CuInCr2Se6 (R3)

This crystal was modelled from CuAlCr2Te6 (R3; itself made from GeCrTe3 by substitution) by replacing Te by Se, then replacing Al by In.

How was it computed?
Quantum ESPRESSO relaxed the cell in PBEsol, with GBRV 1.5 ultrasoft PBEsol pseudopotentials, cutoffs of 50 Ry for the orbitals and 400 Ry for the density, and Gaussian smearing of 0.1 eV. A copy was also relaxed with the machine-learned potential SevenNet-0.

Computing times, on virtual CPUs of a shared server
Method | k-points | One run
PBEsol (Quantum ESPRESSO) | 6×6×6 | 4 min on 16 CPUs
LAK (VASP) | 6×6×6 | not given
HSE06 (VASP) | 3×3×3 | not given
SevenNet-0 | n/a | under 1 s on 1 CPU
One run is the wall time to compute the 10-atom cell from scratch, at fixed geometry with those k-points, plus any analysis of its bands, orbitals and charges, which differs between methods.

The density of states is a broadened average over interpolated bands, and can be 20% or more from the value at the Fermi level itself. Bulk CuInCr2Se6 was computed with parallel spins. At its relaxed geometry under PBEsol, one antiparallel start ends about 135 meV per magnetic atom higher, and no other order was tried.

Where are the atoms?
data_CuInCr2Se6
_symmetry_space_group_name_H-M 'R3'
_symmetry_Int_Tables_number 146
_cell_length_a 6.416
_cell_length_b 6.416
_cell_length_c 16.726
_cell_angle_alpha 90
_cell_angle_beta 90
_cell_angle_gamma 120
loop_
_atom_site_label
_atom_site_fract_x
_atom_site_fract_y
_atom_site_fract_z
In1 0 0 0.0403
Cr1 0 0 0.3408
Cr2 0 0 0.6723
Cu1 0 0 0.8757
Se1 0.0265 0.3305 0.26
Se2 0.6217 0.003 0.0969

What does the calculation predict?
Formation energy (eV/atom): PBEsol gives −0.345, SevenNet-0 gives −0.408
Spin moment per atom (μB): PBEsol gives 0.44
Volume per atom (Å³): PBEsol gives 19.88, SevenNet-0 gives 22.12
Density of states at E_F (states/eV per atom): PBEsol gives 0.40

It has no band gap in PBEsol, and the states at the Fermi level are mainly Se p and Cr d.

What is known of its stability?
At 0 K, SevenNet-0 finds almost no stiffness against one strain.